Relaxed structures: Cd5HgS3Se3

One point defect at a time was put into Cd5HgS3Se3: Se vacancy (site 3 of 3); Hg-on-Cd antisite (site 2 of 5); S interstitial. The perfect cell has 36 atoms. Its lattice was held, and the atoms relaxed.

Cd5HgS3Se3 (Cm), relaxed in HSE06:
{"group": "Cm", "cell": {"a": 15.717, "b": 4.262, "c": 10.135, "beta": 105.29}, "sites": [["Cd", "2a", 0.0584, 0, 0.6191], ["Cd", "2a", 0.1139, 0, 0.2282], ["Cd", "2a", 0.2209, 0.5, 0.9329], ["Cd", "2a", 0.2781, 0.5, 0.5565], ["Cd", "2a", 0.3835, 0, 0.2837], ["Hg", "2a", 0.4443, 0, 0.8806], ["S", "2a", 0.1523, 0.5, 0.6768], ["S", "2a", 0.2623, 0, 0.4099], ["S", "2a", 0.4299, 0.5, 0.7318], ["Se", "2a", 0.0984, 0.5, 0.0691], ["Se", "2a", 0.3192, 0, 0.0132], ["Se", "2a", 0.4849, 0.5, 0.3522]]}

A neutral Se vacancy (site 3 of 3) in Cd5HgS3Se3 (Cm), 36-atom cell, relaxed in HSE06:
35
Lattice="-7.8584 -6.3932 0.0092 7.8584 -6.3932 -0.0092 -2.6614 0 9.7793" pbc="T T T"
Se -2.888 -6.393 0.131
Se 4.986 -8.488 0.152
Se 4.986 -4.298 0.152
Se 1.279 -10.722 0.747
Se 1.365 -6.393 0.658
Se 1.279 -2.065 0.747
Cd 1.223 -8.517 2.25
Cd 1.223 -4.269 2.25
Cd -7.337 -6.393 2.378
Cd -2.265 -11.13 2.792
Cd -2.679 -6.393 2.792
Cd -2.265 -1.656 2.792
Se -1.217 -8.636 3.378
Se -1.217 -4.15 3.378
S 3.196 -8.475 3.924
S -5.033 -6.393 3.918
S 3.196 -4.311 3.924
Cd -4.921 -8.535 5.344
Cd -4.921 -4.252 5.344
Cd 2.892 -6.393 5.383
Cd -0.746 -8.527 5.975
Cd -0.746 -4.259 5.975
Cd -8.481 -6.393 6.432
S 0.635 -10.623 6.639
S 0.592 -6.393 6.552
S 0.635 -2.163 6.639
S -3.051 -8.51 7.118
S 4.835 -6.393 7.126
S -3.051 -4.276 7.118
Hg -3.235 -10.601 8.61
Hg -3.226 -6.393 8.612
Hg -3.235 -2.185 8.61
Cd 0.983 -6.393 9.061
Cd -6.908 -8.548 9.231
Cd -6.908 -4.239 9.231

A neutral Se vacancy (site 3 of 3) in Cd5HgS3Se3 (Cm), 36-atom cell, relaxed in PBEsol:
35
Lattice="-7.7813 -6.3297 0.0141 7.7813 -6.3297 -0.0141 -2.6415 0 9.6822" pbc="T T T"
Se -2.86 -6.33 0.137
Se 4.936 -8.407 0.163
Se 4.936 -4.252 0.163
Se 1.358 -6.33 0.654
Se 1.256 -10.632 0.763
Se 1.256 -2.028 0.763
Cd 1.215 -8.431 2.233
Cd 1.215 -4.228 2.233
Cd -7.328 -6.33 2.394
Cd -2.222 -11.06 2.777
Cd -2.674 -6.33 2.778
Cd -2.222 -1.599 2.777
Se -1.215 -8.56 3.33
Se -1.215 -4.1 3.33
S 3.186 -8.39 3.876
S -5.021 -6.33 3.872
S 3.186 -4.27 3.876
Cd -4.875 -8.451 5.286
Cd 2.86 -6.33 5.322
Cd -4.875 -4.208 5.286
Cd -0.737 -8.443 5.905
Cd -0.737 -4.217 5.905
Cd -8.39 -6.33 6.351
S 0.586 -6.33 6.477
S 0.636 -10.509 6.572
S 0.636 -2.151 6.572
S -3.02 -8.426 7.036
S 4.789 -6.33 7.041
S -3.02 -4.233 7.036
Hg -3.208 -10.499 8.517
Hg -3.199 -6.33 8.516
Hg -3.208 -2.16 8.517
Cd 0.973 -6.33 8.964
Cd -6.862 -8.459 9.149
Cd -6.862 -4.2 9.149

A neutral Se vacancy (site 3 of 3) in Cd5HgS3Se3 (Cm), 36-atom cell, relaxed in r2SCAN:
35
Lattice="-7.8488 -6.388 0.012 7.8488 -6.388 -0.012 -2.6617 0 9.7686" pbc="T T T"
Se -2.891 -6.388 0.134
Se 4.977 -8.481 0.165
Se 4.977 -4.295 0.165
Se 1.368 -6.388 0.66
Se 1.275 -10.726 0.761
Se 1.275 -2.05 0.761
Cd 1.221 -8.511 2.249
Cd 1.221 -4.265 2.249
Cd -7.378 -6.388 2.4
Cd -2.242 -11.158 2.802
Cd -2.69 -6.388 2.795
Cd -2.242 -1.618 2.802
Se -1.224 -8.636 3.365
Se -1.224 -4.14 3.365
S 3.205 -8.465 3.911
S -5.054 -6.388 3.906
S 3.205 -4.311 3.911
Cd -4.916 -8.53 5.328
Cd -4.916 -4.245 5.328
Cd 2.887 -6.388 5.373
Cd -0.743 -8.52 5.959
Cd -0.743 -4.256 5.959
Cd -8.459 -6.388 6.433
S 0.592 -6.388 6.538
S 0.641 -10.607 6.631
S 0.641 -2.169 6.631
S -3.047 -8.501 7.096
S 4.833 -6.388 7.104
S -3.047 -4.274 7.096
Hg -3.235 -10.587 8.599
Hg -3.227 -6.388 8.601
Hg -3.235 -2.189 8.599
Cd 0.982 -6.388 9.046
Cd -6.91 -8.544 9.228
Cd -6.91 -4.232 9.228

A neutral Hg-on-Cd antisite (site 2 of 5) in Cd5HgS3Se3 (Cm), 36-atom cell, relaxed in HSE06:
36
Lattice="-7.8584 -6.3932 0.0092 7.8584 -6.3932 -0.0092 -2.6614 0 9.7793" pbc="T T T"
Se 4.983 -8.524 0.123
Se -2.881 -6.392 0.133
Se 4.978 -4.264 0.124
Se 1.362 -10.656 0.674
Se 1.362 -6.392 0.674
Se 1.362 -2.131 0.675
Cd 1.194 -8.524 2.227
Cd -6.673 -6.393 2.24
Cd 1.185 -4.262 2.23
Cd -2.589 -10.661 2.776
Cd -2.589 -6.388 2.776
Cd -2.582 -2.131 2.775
Se -1.176 -8.524 3.424
Se 6.685 -6.393 3.437
Se -1.174 -4.262 3.446
S 3.037 -8.524 4.003
S -4.826 -6.393 4.014
S 3.032 -4.262 4.005
Cd -4.971 -8.524 5.447
Cd 2.893 -6.395 5.436
Cd -4.965 -4.26 5.445
Hg -0.737 -8.524 6.041
Cd -8.59 -6.394 6.063
Cd -0.732 -4.262 6.054
S 0.599 -10.663 6.617
S 0.599 -6.385 6.617
S 0.591 -2.131 6.617
S 4.81 -6.393 7.15
S -3.06 -8.524 7.167
S -3.049 -4.262 7.159
Hg -3.222 -10.659 8.617
Hg -3.222 -6.39 8.617
Hg -3.218 -2.131 8.613
Cd -6.87 -8.524 9.13
Cd 0.987 -6.397 9.12
Cd -6.872 -4.258 9.129

A neutral Hg-on-Cd antisite (site 2 of 5) in Cd5HgS3Se3 (Cm), 36-atom cell, relaxed in PBEsol:
36
Lattice="-7.7813 -6.3297 0.0141 7.7813 -6.3297 -0.0141 -2.6415 0 9.6822" pbc="T T T"
Se 4.933 -8.44 0.123
Se -2.854 -6.329 0.137
Se 4.928 -4.221 0.123
Se 1.351 -10.551 0.669
Se 1.351 -6.328 0.669
Se 1.351 -2.11 0.672
Cd 1.184 -8.44 2.206
Cd -6.609 -6.329 2.225
Cd 1.172 -4.22 2.211
Cd -2.575 -10.555 2.754
Cd -2.575 -6.324 2.754
Cd -2.568 -2.11 2.754
Se -1.168 -8.44 3.381
Se 6.615 -6.329 3.396
Se -1.166 -4.22 3.411
S 3 -8.44 3.969
S -4.784 -6.331 3.984
S 2.997 -4.219 3.97
Cd -4.929 -8.44 5.396
Cd 2.862 -6.33 5.38
Cd -4.92 -4.219 5.394
Hg -0.726 -8.44 5.981
Cd -8.506 -6.331 6.008
Cd -0.724 -4.219 5.994
S 0.594 -10.562 6.547
S 0.594 -6.318 6.547
S 0.582 -2.11 6.547
S -3.034 -8.44 7.09
S 4.762 -6.33 7.067
S -3.019 -4.22 7.082
Hg -3.196 -10.553 8.523
Hg -3.196 -6.327 8.523
Hg -3.191 -2.11 8.52
Cd -6.811 -8.44 9.039
Cd 0.971 -6.333 9.026
Cd -6.811 -4.217 9.04

A neutral Hg-on-Cd antisite (site 2 of 5) in Cd5HgS3Se3 (Cm), 36-atom cell, relaxed in r2SCAN:
36
Lattice="-7.8488 -6.388 0.012 7.8488 -6.388 -0.012 -2.6617 0 9.7686" pbc="T T T"
Se 4.975 -8.517 0.125
Se -2.88 -6.386 0.138
Se 4.969 -4.26 0.126
Se 1.365 -10.648 0.677
Se 1.365 -6.387 0.677
Se 1.366 -2.129 0.679
Cd 1.189 -8.517 2.226
Cd -6.67 -6.388 2.241
Cd 1.179 -4.259 2.229
Cd -2.593 -10.652 2.777
Cd -2.593 -6.382 2.777
Cd -2.585 -2.129 2.775
Se -1.179 -8.517 3.416
Se 6.673 -6.388 3.429
Se -1.176 -4.259 3.442
S 3.028 -8.517 4
S -4.826 -6.388 4.014
S 3.023 -4.258 4.002
Cd -4.969 -8.517 5.44
Cd 2.889 -6.39 5.426
Cd -4.96 -4.257 5.438
Hg -0.735 -8.517 6.04
Cd -0.728 -4.257 6.046
Cd -8.577 -6.389 6.058
S 0.602 -10.66 6.608
S 0.602 -6.374 6.608
S 0.589 -2.129 6.607
S 4.805 -6.388 7.13
S -3.043 -4.258 7.142
S -3.064 -8.517 7.155
Hg -3.221 -10.652 8.606
Hg -3.221 -6.383 8.606
Hg -3.215 -2.129 8.601
Cd -6.864 -8.517 9.119
Cd 0.983 -6.392 9.108
Cd -6.865 -4.255 9.12

A neutral S interstitial in Cd5HgS3Se3 (Cm), 36-atom cell, relaxed in HSE06:
37
Lattice="-7.8584 -6.3932 0.0092 7.8584 -6.3932 -0.0092 -2.6614 0 9.7793" pbc="T T T"
Se -2.838 -6.41 0.135
Se 4.916 -8.625 0.204
Se 4.996 -4.261 0.182
Se 1.544 -6.379 0.614
Se 1.424 -2.137 0.685
Se 1.438 -10.656 0.773
Cd 1.165 -8.466 2.172
Cd 1.207 -4.298 2.192
Cd -6.684 -6.415 2.257
Cd -2.574 -10.716 2.849
Cd -2.619 -6.418 2.781
Cd -2.588 -2.169 2.809
Se -1.187 -8.546 3.413
Se 6.703 -6.453 3.439
Se -1.16 -4.299 3.402
S 3.001 -8.586 3.911
S -4.84 -6.425 4.03
S 3.012 -4.29 3.996
Cd 2.541 -6.471 5.195
Cd -4.932 -4.248 5.418
Cd -4.941 -8.571 5.458
Cd -0.825 -8.573 6.032
Cd -8.292 -6.399 6.002
Cd -0.794 -4.232 6.01
S 0.682 -10.568 6.604
S 0.393 -6.398 6.558
S 0.628 -2.19 6.625
S -2.553 -11.855 6.975
S -3.057 -4.299 7.139
S -3.081 -8.369 7.178
S 3.884 -6.902 7.297
Hg -3.114 -6.32 8.705
Hg -3.19 -10.256 8.903
Cd 1.282 -6.433 8.917
Hg -3.229 -2.44 8.853
Cd -6.815 -8.533 9.126
Cd -6.887 -4.333 9.108

A neutral S interstitial in Cd5HgS3Se3 (Cm), 36-atom cell, relaxed in PBEsol:
37
Lattice="-7.7813 -6.3297 0.0141 7.7813 -6.3297 -0.0141 -2.6415 0 9.6822" pbc="T T T"
Se -2.783 -6.347 0.135
Se 4.866 -8.545 0.197
Se 4.964 -4.222 0.203
Se 1.603 -6.316 0.586
Se 1.441 -2.111 0.69
Se 1.451 -10.573 0.783
Cd 1.146 -8.37 2.125
Cd 1.205 -4.271 2.156
Cd -6.635 -6.365 2.269
Cd -2.612 -6.36 2.759
Cd -2.571 -2.153 2.785
Cd -2.56 -10.619 2.852
Se -1.146 -4.265 3.345
Se -1.175 -8.464 3.367
Se 6.625 -6.401 3.432
S 2.96 -8.516 3.861
S -4.798 -6.37 4.01
S 2.969 -4.251 3.968
Cd 2.478 -6.426 5.119
Cd -4.908 -8.495 5.419
Cd -4.906 -4.212 5.365
Cd -0.804 -4.177 5.93
Cd -0.844 -8.493 5.966
Cd -8.25 -6.34 6.001
S 0.653 -10.461 6.533
S 0.355 -6.332 6.472
S 0.605 -2.171 6.567
S -2.6 -11.677 6.837
S -3.066 -8.269 7.112
S -3.039 -4.238 7.053
S 3.798 -6.823 7.237
Hg -3.046 -6.226 8.63
Hg -3.135 -10.14 8.832
Cd 1.347 -6.358 8.767
Hg -3.183 -2.408 8.777
Cd -6.725 -8.455 9.041
Cd -6.814 -4.305 9.011

A neutral S interstitial in Cd5HgS3Se3 (Cm), 36-atom cell, relaxed in r2SCAN:
37
Lattice="-7.8488 -6.388 0.012 7.8488 -6.388 -0.012 -2.6617 0 9.7686" pbc="T T T"
Se -2.825 -6.409 0.133
Se 4.904 -8.633 0.206
Se 4.991 -4.267 0.195
Se 1.599 -6.375 0.607
Se 1.449 -2.129 0.699
Se 1.442 -10.66 0.778
Cd 1.152 -8.453 2.154
Cd 1.205 -4.305 2.18
Cd -6.692 -6.411 2.274
Cd -2.633 -6.418 2.778
Cd -2.594 -2.176 2.811
Cd -2.579 -10.715 2.863
Se -1.191 -8.542 3.402
Se 6.682 -6.459 3.448
Se -1.16 -4.305 3.385
S 2.985 -8.584 3.9
S -4.843 -6.421 4.037
S 2.998 -4.283 3.996
Cd 2.521 -6.469 5.175
Cd -4.933 -4.244 5.411
Cd -4.942 -8.566 5.458
Cd -0.841 -8.571 6.022
Cd -8.298 -6.394 6.022
Cd -0.804 -4.221 5.993
S 0.373 -6.391 6.535
S 0.674 -10.553 6.591
S 0.617 -2.19 6.618
S -2.581 -11.821 6.945
S -3.06 -4.284 7.122
S -3.087 -8.335 7.168
S 3.871 -6.902 7.287
Hg -3.079 -6.284 8.725
Hg -3.189 -10.214 8.902
Cd 1.349 -6.435 8.856
Hg -3.213 -2.443 8.872
Cd -6.792 -8.535 9.113
Cd -6.885 -4.344 9.093
